Relaxed structures: C8H8O2Te2

Biaxial strain was applied to C8H8O2Te2 in the (001) plane. Positive strain is tensile. The atoms and the rest of the lattice relaxed, so that the only stress is the imposed one.

C8H8O2Te2 (P-1), relaxed in r2SCAN+D3(BJ)-ATM (our DFT code):
{"group": "P-1", "cell": {"a": 3.901, "b": 5.879, "c": 10.41, "alpha": 95.97, "beta": 97.92, "gamma": 94.97}, "sites": [["C", "2i", 0.2664, 0.8202, 0.4219], ["C", "2i", 0.3642, 0.8081, 0.56], ["C", "2i", 0.4162, 0.0212, 0.3662], ["C", "2i", 0.4376, 0.343, 0.147], ["H", "2i", 0.2484, 0.66, 0.5985], ["H", "2i", 0.2803, 0.629, 0.8387], ["H", "2i", 0.3306, 0.3714, 0.0486], ["H", "2i", 0.3334, 0.4537, 0.2193], ["O", "2i", 0.0592, 0.6716, 0.3509], ["Te", "2i", 0.2652, 0.9948, 0.1659]]}

C8H8O2Te2 (P-1), -1% biaxial strain in the (001) plane, relaxed in HSE06+D3 (VASP):
{"group": "P-1", "cell": {"a": 4.047, "b": 5.868, "c": 10.517, "alpha": 95.29, "beta": 98.5, "gamma": 96.99}, "sites": [["C", "2i", 0.273, 0.8174, 0.423], ["C", "2i", 0.3682, 0.8053, 0.5604], ["C", "2i", 0.4166, 0.0222, 0.3663], ["C", "2i", 0.4499, 0.3417, 0.1475], ["H", "2i", 0.254, 0.6541, 0.598], ["H", "2i", 0.2764, 0.6361, 0.8393], ["H", "2i", 0.3466, 0.3695, 0.0496], ["H", "2i", 0.362, 0.4586, 0.2174], ["O", "2i", 0.0747, 0.6642, 0.3526], ["Te", "2i", 0.253, 0.9983, 0.1694]]}

C8H8O2Te2 (P-1), -1% biaxial strain in the (001) plane, relaxed in rVV10 (our DFT code):
{"group": "P-1", "cell": {"a": 3.794, "b": 5.805, "c": 10.459, "alpha": 95.66, "beta": 97.77, "gamma": 94.8}, "sites": [["C", "2i", 0.2596, 0.819, 0.4211], ["C", "2i", 0.3559, 0.8048, 0.5591], ["C", "2i", 0.4174, 0.0224, 0.3668], ["C", "2i", 0.4243, 0.355, 0.1445], ["H", "2i", 0.2346, 0.6538, 0.5975], ["H", "2i", 0.2856, 0.606, 0.8401], ["H", "2i", 0.305, 0.46, 0.217], ["H", "2i", 0.3111, 0.3814, 0.0457], ["O", "2i", 0.0431, 0.6684, 0.3488], ["Te", "2i", 0.2763, 0.9925, 0.1634]]}

C8H8O2Te2 (P-1), -1% biaxial strain in the (001) plane, relaxed in r2SCAN+D3(BJ) (our DFT code):
{"group": "P-1", "cell": {"a": 3.833, "b": 5.793, "c": 10.419, "alpha": 95.83, "beta": 98.04, "gamma": 94.71}, "sites": [["C", "2i", 0.2624, 0.8184, 0.4222], ["C", "2i", 0.3615, 0.8059, 0.5601], ["C", "2i", 0.4152, 0.0213, 0.3664], ["C", "2i", 0.4331, 0.3461, 0.1461], ["H", "2i", 0.2435, 0.6562, 0.5988], ["H", "2i", 0.2804, 0.6235, 0.8397], ["H", "2i", 0.3221, 0.3745, 0.0478], ["H", "2i", 0.3258, 0.4572, 0.2184], ["O", "2i", 0.0506, 0.6688, 0.3512], ["Te", "2i", 0.2654, 0.9927, 0.166]]}

C8H8O2Te2 (P-1), -1% biaxial strain in the (001) plane, relaxed in r2SCAN+D3(BJ)-ATM (our DFT code):
{"group": "P-1", "cell": {"a": 3.86, "b": 5.821, "c": 10.441, "alpha": 95.82, "beta": 98.03, "gamma": 94.98}, "sites": [["C", "2i", 0.2639, 0.8188, 0.4222], ["C", "2i", 0.3617, 0.8065, 0.5599], ["C", "2i", 0.4161, 0.0212, 0.3666], ["C", "2i", 0.4361, 0.345, 0.1467], ["H", "2i", 0.2439, 0.6573, 0.5984], ["H", "2i", 0.279, 0.6253, 0.8398], ["H", "2i", 0.325, 0.3735, 0.0488], ["H", "2i", 0.3316, 0.456, 0.2191], ["O", "2i", 0.054, 0.6691, 0.3512], ["Te", "2i", 0.2659, 0.9932, 0.1666]]}

C8H8O2Te2 (P-1), -0.5% biaxial strain in the (001) plane, relaxed in HSE06+D3 (VASP):
{"group": "P-1", "cell": {"a": 4.067, "b": 5.898, "c": 10.496, "alpha": 95.43, "beta": 98.34, "gamma": 96.99}, "sites": [["C", "2i", 0.2741, 0.8181, 0.4228], ["C", "2i", 0.3692, 0.8062, 0.5604], ["C", "2i", 0.417, 0.0222, 0.3662], ["C", "2i", 0.4505, 0.3406, 0.1476], ["H", "2i", 0.2559, 0.6558, 0.598], ["H", "2i", 0.2771, 0.6375, 0.8388], ["H", "2i", 0.3497, 0.3685, 0.0494], ["H", "2i", 0.3617, 0.4572, 0.2174], ["O", "2i", 0.0771, 0.6656, 0.3525], ["Te", "2i", 0.2536, 0.9988, 0.169]]}

C8H8O2Te2 (P-1), -0.5% biaxial strain in the (001) plane, relaxed in rVV10 (our DFT code):
{"group": "P-1", "cell": {"a": 3.813, "b": 5.834, "c": 10.441, "alpha": 95.71, "beta": 97.71, "gamma": 94.8}, "sites": [["C", "2i", 0.2609, 0.8196, 0.4211], ["C", "2i", 0.3573, 0.8056, 0.5593], ["C", "2i", 0.4172, 0.0224, 0.3666], ["C", "2i", 0.4255, 0.354, 0.1447], ["H", "2i", 0.237, 0.6552, 0.5977], ["H", "2i", 0.2857, 0.6081, 0.8397], ["H", "2i", 0.3068, 0.4589, 0.2173], ["H", "2i", 0.3139, 0.3806, 0.0458], ["O", "2i", 0.0458, 0.6696, 0.3489], ["Te", "2i", 0.2757, 0.9932, 0.1631]]}

C8H8O2Te2 (P-1), -0.5% biaxial strain in the (001) plane, relaxed in r2SCAN+D3(BJ) (our DFT code):
{"group": "P-1", "cell": {"a": 3.853, "b": 5.822, "c": 10.405, "alpha": 95.89, "beta": 97.99, "gamma": 94.71}, "sites": [["C", "2i", 0.2638, 0.8191, 0.4221], ["C", "2i", 0.3628, 0.8066, 0.5602], ["C", "2i", 0.4153, 0.0213, 0.3662], ["C", "2i", 0.4339, 0.345, 0.1462], ["H", "2i", 0.2457, 0.6576, 0.5989], ["H", "2i", 0.2809, 0.6254, 0.8393], ["H", "2i", 0.3247, 0.3734, 0.0477], ["H", "2i", 0.3269, 0.4559, 0.2185], ["O", "2i", 0.0534, 0.67, 0.351], ["Te", "2i", 0.2653, 0.9934, 0.1657]]}

C8H8O2Te2 (P-1), -0.5% biaxial strain in the (001) plane, relaxed in r2SCAN+D3(BJ)-ATM (our DFT code):
{"group": "P-1", "cell": {"a": 3.879, "b": 5.851, "c": 10.43, "alpha": 95.87, "beta": 98.01, "gamma": 94.98}, "sites": [["C", "2i", 0.2654, 0.8194, 0.422], ["C", "2i", 0.363, 0.8073, 0.5599], ["C", "2i", 0.4163, 0.0211, 0.3664], ["C", "2i", 0.4371, 0.3437, 0.1468], ["H", "2i", 0.2464, 0.6585, 0.5984], ["H", "2i", 0.2793, 0.6273, 0.839], ["H", "2i", 0.3288, 0.3718, 0.0484], ["H", "2i", 0.3319, 0.4547, 0.2187], ["O", "2i", 0.0572, 0.6701, 0.351], ["Te", "2i", 0.2659, 0.9938, 0.1663]]}

C8H8O2Te2 (P-1), +0.5% biaxial strain in the (001) plane, relaxed in HSE06+D3 (VASP):
{"group": "P-1", "cell": {"a": 4.108, "b": 5.957, "c": 10.459, "alpha": 95.64, "beta": 98.24, "gamma": 96.99}, "sites": [["C", "2i", 0.2757, 0.8197, 0.4225], ["C", "2i", 0.3718, 0.8077, 0.5603], ["C", "2i", 0.4159, 0.0223, 0.3659], ["C", "2i", 0.4509, 0.3384, 0.1476], ["H", "2i", 0.2606, 0.6582, 0.5978], ["H", "2i", 0.2794, 0.6412, 0.8384], ["H", "2i", 0.3527, 0.3657, 0.0489], ["H", "2i", 0.3639, 0.4548, 0.2178], ["O", "2i", 0.0805, 0.6684, 0.352], ["Te", "2i", 0.253, 0.0001, 0.1682]]}

C8H8O2Te2 (P-1), +0.5% biaxial strain in the (001) plane, relaxed in rVV10 (our DFT code):
{"group": "P-1", "cell": {"a": 3.852, "b": 5.893, "c": 10.402, "alpha": 95.94, "beta": 97.57, "gamma": 94.8}, "sites": [["C", "2i", 0.2634, 0.8209, 0.4208], ["C", "2i", 0.36, 0.8071, 0.5594], ["C", "2i", 0.4172, 0.0222, 0.3662], ["C", "2i", 0.4272, 0.3521, 0.1452], ["H", "2i", 0.2416, 0.658, 0.5979], ["H", "2i", 0.2866, 0.6116, 0.839], ["H", "2i", 0.31, 0.4569, 0.2181], ["H", "2i", 0.3185, 0.379, 0.0459], ["O", "2i", 0.051, 0.672, 0.3484], ["Te", "2i", 0.2739, 0.9946, 0.1623]]}

C8H8O2Te2 (P-1), +0.5% biaxial strain in the (001) plane, relaxed in r2SCAN+D3(BJ) (our DFT code):
{"group": "P-1", "cell": {"a": 3.891, "b": 5.881, "c": 10.377, "alpha": 96.03, "beta": 97.89, "gamma": 94.71}, "sites": [["C", "2i", 0.2665, 0.8204, 0.4217], ["C", "2i", 0.3652, 0.8081, 0.5601], ["C", "2i", 0.4155, 0.0213, 0.3659], ["C", "2i", 0.4355, 0.343, 0.1465], ["H", "2i", 0.25, 0.6602, 0.5988], ["H", "2i", 0.282, 0.6287, 0.8387], ["H", "2i", 0.3291, 0.4535, 0.2188], ["H", "2i", 0.3294, 0.3715, 0.0476], ["O", "2i", 0.0589, 0.6724, 0.3506], ["Te", "2i", 0.2652, 0.9949, 0.1651]]}

C8H8O2Te2 (P-1), +0.5% biaxial strain in the (001) plane, relaxed in r2SCAN+D3(BJ)-ATM (our DFT code):
{"group": "P-1", "cell": {"a": 3.918, "b": 5.91, "c": 10.402, "alpha": 96.04, "beta": 97.91, "gamma": 94.98}, "sites": [["C", "2i", 0.2681, 0.8206, 0.4217], ["C", "2i", 0.3657, 0.8087, 0.5599], ["C", "2i", 0.4164, 0.0212, 0.3661], ["C", "2i", 0.4386, 0.3415, 0.1471], ["H", "2i", 0.2512, 0.661, 0.5982], ["H", "2i", 0.2805, 0.6307, 0.8375], ["H", "2i", 0.3325, 0.4524, 0.2184], ["H", "2i", 0.3354, 0.369, 0.0481], ["O", "2i", 0.0626, 0.6725, 0.3505], ["Te", "2i", 0.2654, 0.9953, 0.1657]]}

C8H8O2Te2 (P-1), +1% biaxial strain in the (001) plane, relaxed in HSE06+D3 (VASP):
{"group": "P-1", "cell": {"a": 4.129, "b": 5.987, "c": 10.439, "alpha": 95.77, "beta": 98.14, "gamma": 96.99}, "sites": [["C", "2i", 0.2769, 0.8205, 0.4222], ["C", "2i", 0.3727, 0.8085, 0.5603], ["C", "2i", 0.4161, 0.0224, 0.3657], ["C", "2i", 0.452, 0.3375, 0.1477], ["H", "2i", 0.2622, 0.6596, 0.5976], ["H", "2i", 0.2797, 0.6426, 0.8379], ["H", "2i", 0.356, 0.3645, 0.0487], ["H", "2i", 0.3648, 0.4537, 0.2178], ["O", "2i", 0.0828, 0.6698, 0.3515], ["Te", "2i", 0.2536, 0.0009, 0.1678]]}

C8H8O2Te2 (P-1), +1% biaxial strain in the (001) plane, relaxed in rVV10 (our DFT code):
{"group": "P-1", "cell": {"a": 3.871, "b": 5.922, "c": 10.391, "alpha": 95.96, "beta": 97.51, "gamma": 94.8}, "sites": [["C", "2i", 0.2645, 0.8216, 0.4208], ["C", "2i", 0.3613, 0.8077, 0.5594], ["C", "2i", 0.4169, 0.0224, 0.3661], ["C", "2i", 0.4283, 0.351, 0.1454], ["H", "2i", 0.2438, 0.6592, 0.5979], ["H", "2i", 0.2868, 0.6138, 0.8387], ["H", "2i", 0.3116, 0.4557, 0.2182], ["H", "2i", 0.321, 0.3781, 0.046], ["O", "2i", 0.0533, 0.6734, 0.3484], ["Te", "2i", 0.2736, 0.9958, 0.1622]]}

C8H8O2Te2 (P-1), +1% biaxial strain in the (001) plane, relaxed in r2SCAN+D3(BJ) (our DFT code):
{"group": "P-1", "cell": {"a": 3.911, "b": 5.91, "c": 10.365, "alpha": 96.1, "beta": 97.84, "gamma": 94.71}, "sites": [["C", "2i", 0.2676, 0.8212, 0.4216], ["C", "2i", 0.3664, 0.8088, 0.5601], ["C", "2i", 0.4156, 0.0214, 0.3658], ["C", "2i", 0.4363, 0.3421, 0.1466], ["H", "2i", 0.2521, 0.6615, 0.5987], ["H", "2i", 0.2826, 0.6304, 0.8383], ["H", "2i", 0.33, 0.4523, 0.2188], ["H", "2i", 0.332, 0.3705, 0.0476], ["O", "2i", 0.0614, 0.6738, 0.3504], ["Te", "2i", 0.2651, 0.9958, 0.1648]]}

C8H8O2Te2 (P-1), +1% biaxial strain in the (001) plane, relaxed in r2SCAN+D3(BJ)-ATM (our DFT code):
{"group": "P-1", "cell": {"a": 3.938, "b": 5.939, "c": 10.389, "alpha": 96.08, "beta": 97.87, "gamma": 94.98}, "sites": [["C", "2i", 0.2697, 0.8213, 0.4215], ["C", "2i", 0.3673, 0.8092, 0.5598], ["C", "2i", 0.4164, 0.0214, 0.366], ["C", "2i", 0.4394, 0.3408, 0.147], ["H", "2i", 0.2541, 0.6618, 0.598], ["H", "2i", 0.2811, 0.6321, 0.8372], ["H", "2i", 0.3337, 0.4516, 0.2182], ["H", "2i", 0.3376, 0.3679, 0.0478], ["O", "2i", 0.0659, 0.6736, 0.3503], ["Te", "2i", 0.2655, 0.9963, 0.1654]]}

C8H8O2Te2 (P-1), +1% biaxial strain in the (001) plane, other dimensions held, relaxed in HSE06+D3 (VASP):
{"group": "P-1", "cell": {"a": 4.129, "b": 5.987, "c": 10.501, "alpha": 95.57, "beta": 98.49, "gamma": 96.99}, "sites": [["C", "2i", 0.2786, 0.8198, 0.4224], ["C", "2i", 0.3744, 0.8079, 0.5598], ["C", "2i", 0.4159, 0.0224, 0.3662], ["C", "2i", 0.4541, 0.3356, 0.1479], ["H", "2i", 0.2657, 0.6583, 0.5969], ["H", "2i", 0.2775, 0.6431, 0.8313], ["H", "2i", 0.3562, 0.4542, 0.2124], ["H", "2i", 0.3717, 0.3577, 0.0472], ["O", "2i", 0.0863, 0.6684, 0.3518], ["Te", "2i", 0.2528, 0.0003, 0.1691]]}

C8H8O2Te2 (P-1), +1% biaxial strain in the (001) plane, other dimensions held, relaxed in rVV10 (our DFT code):
{"group": "P-1", "cell": {"a": 3.871, "b": 5.922, "c": 10.429, "alpha": 95.91, "beta": 97.7, "gamma": 94.8}, "sites": [["C", "2i", 0.2646, 0.8214, 0.4209], ["C", "2i", 0.3619, 0.8076, 0.5592], ["C", "2i", 0.4165, 0.0224, 0.3664], ["C", "2i", 0.4287, 0.3503, 0.1457], ["H", "2i", 0.2451, 0.659, 0.5975], ["H", "2i", 0.2863, 0.6148, 0.8367], ["H", "2i", 0.3097, 0.4559, 0.217], ["H", "2i", 0.3252, 0.3765, 0.046], ["O", "2i", 0.0536, 0.6729, 0.3487], ["Te", "2i", 0.2715, 0.9956, 0.1631]]}

C8H8O2Te2 (P-1), +1% biaxial strain in the (001) plane, other dimensions held, relaxed in r2SCAN+D3(BJ) (our DFT code):
{"group": "P-1", "cell": {"a": 3.911, "b": 5.91, "c": 10.391, "alpha": 96.0, "beta": 98.01, "gamma": 94.71}, "sites": [["C", "2i", 0.268, 0.8211, 0.4216], ["C", "2i", 0.3658, 0.8091, 0.56], ["C", "2i", 0.4163, 0.0212, 0.3659], ["C", "2i", 0.4369, 0.342, 0.1469], ["H", "2i", 0.2512, 0.6618, 0.5985], ["H", "2i", 0.2818, 0.6306, 0.8384], ["H", "2i", 0.3309, 0.3708, 0.0482], ["H", "2i", 0.332, 0.4522, 0.2191], ["O", "2i", 0.0621, 0.6735, 0.3504], ["Te", "2i", 0.2658, 0.9957, 0.1652]]}

C8H8O2Te2 (P-1), +1% biaxial strain in the (001) plane, other dimensions held, relaxed in r2SCAN+D3(BJ)-ATM (our DFT code):
{"group": "P-1", "cell": {"a": 3.938, "b": 5.939, "c": 10.417, "alpha": 96.02, "beta": 97.99, "gamma": 94.98}, "sites": [["C", "2i", 0.2689, 0.8215, 0.4218], ["C", "2i", 0.3668, 0.8095, 0.5598], ["C", "2i", 0.416, 0.0213, 0.3662], ["C", "2i", 0.4383, 0.3407, 0.1478], ["H", "2i", 0.2531, 0.6625, 0.5981], ["H", "2i", 0.282, 0.6322, 0.8361], ["H", "2i", 0.3324, 0.4514, 0.2187], ["H", "2i", 0.337, 0.3683, 0.0487], ["O", "2i", 0.0645, 0.674, 0.3508], ["Te", "2i", 0.2639, 0.9963, 0.1661]]}
